Orthorhombic TiCoCu2 from first principles

The starting structure is that of TiAl (P4/mmm), with Al replaced by Cu and half of the Ti replaced by Co in one ordered arrangement.

PBE: plane-wave DFT (Quantum ESPRESSO), gave the structure
MACE-MPA-0: machine-learned potential, relaxed for itself

Computing times, on virtual CPUs of a shared server
Method | k-points | One run
PBE (Quantum ESPRESSO) | 15×10×8 | 2.5 min on 8 CPUs
MACE-MPA-0 | n/a | under 1 s on 1 CPU
One run is the wall time to compute the 4-atom cell from scratch, at fixed geometry with those k-points, plus any analysis of its bands, orbitals and charges, which differs between methods.

The density of states is a broadened average over interpolated bands, and can be 20% or more from the value at the Fermi level itself. The Fermi velocity is from interpolated bands, which at times puts it 10 to 20% too low. Bulk TiCoCu2 was computed with parallel spins. At its relaxed geometry under PBE, the lower of two antiparallel starts ends within 15 meV per magnetic atom, so the true order is left open.

The crystal is orthorhombic (Pmmm). Its primitive cell in POSCAR format:
TiCoCu2
1.0
2.5878 0 0
0 3.9255 0
0 0 4.9059
Ti Co Cu
1 1 2
Direct
0.5 0.5 0
0.5 0.5 0.5
0 0 0.7405
0 0 0.2595

Property | Method and value
Formation energy (eV/atom) | PBE gives −0.015, MACE-MPA-0 gives 0.001
Spin moment per atom (μB) | PBE gives 0.11
Volume per atom (Å³) | PBE gives 12.46, MACE-MPA-0 gives 12.76
Bulk modulus (GPa) | MACE-MPA-0 gives 133
Density of states at E_F (states/eV per atom) | PBE gives 0.64
Mean Fermi velocity (10⁵ m/s) | PBE gives 3.1

It has no band gap in PBE, and the states at the Fermi level are mainly Co d and Ti d. The force field EAM has no result, as it relaxes the parent to another structure.

At 0 K, MACE-MPA-0 finds no imaginary vibration in a supercell of 64 atoms.